Nb4Mo2Si3Ge (Cm)

Nb4Mo2Si3Ge was built from Nb2MoSi2 (P4/mbm) by replacing 25% of the Si by Ge in an ordered pattern, then rearranging the Ge and Si atoms into a pattern of space group Cm.

Structure relaxed by r2SCAN in our DFT code. Also run on that structure: the hybrid HSE06 (our DFT code). Relaxed separately: PBEsol (our DFT code).

Computing times, on virtual CPUs of a shared AMD EPYC server
Method | k-points | One run
r2SCAN (our DFT code) | 5×5×5 | 1.8 min on 2 CPUs
r2SCAN (VASP) | 5×5×5 | not given
PBEsol (our DFT code) | 5×5×5 | 3.2 min on 1 CPU
HSE06 (our DFT code) | 5×5×5 | 2.2 min on 12 CPUs
HISS (our DFT code) | 5×5×5 | 2.9 min on 12 CPUs
One run is the wall time to compute the 20-atom cell from scratch, at fixed geometry with those k-points, plus any analysis of its bands, orbitals and charges, which differs between methods.

HSE06 tends to make a metal's bands too wide and its moments too large, so a GGA is often nearer to measurement. The density of states is a broadened average over interpolated bands, and can be 20% or more from the value at the Fermi level itself. The k-mesh alone can make changes of about 3% in the density of states, so its trend here is hardly resolved.

Property | r2SCAN | HSE06 | PBEsol
Formation energy (eV/atom) | −0.528 | n/a | −0.550
Volume per atom (Å³) | 15.55 | n/a | 15.30
Density of states within 0.4 eV of E_F (states/eV per atom) | 0.58 | 0.48 | 0.63

It has no band gap in r2SCAN, and the states at the Fermi level are mainly Nb d and Mo d. It has none in HSE06 or HISS either.

At 0 K, the machine-learned potential PET-OMat-S finds no imaginary vibration at the zone centre. In r2SCAN another ordering, of space group Immm, lies 2 meV/atom lower.

Monoclinic, Cm (No. 8), with a = 13.232 Å, b = 7.101 Å, c = 9.358 Å, β = 135.0°
Ge 2a (0.8658, 0, 0.367), 2a (0.4992, 0, 0.130)
Si 2a (0.3701, 0, 0.370), 2a (0.6278, 0, 0.628), 2a (0.1328, 0, 0.634), 2a (0.9979, 0, 0.129), 2a (0.9978, 0, 0.867), 2a (0.4993, 0, 0.867)
Nb 4b (0.1666, 0.243, 0.165), 4b (0.3282, 0.253, 0.826), 4b (0.0013, 0.248, 0.334), 4b (0.0010, 0.252, 0.672)
Mo 2a (0.2472, 0, 0.998), 2a (0.7474, 0, 0.995), 2a (0.7496, 0, 0.503), 2a (0.2496, 0, 0.499)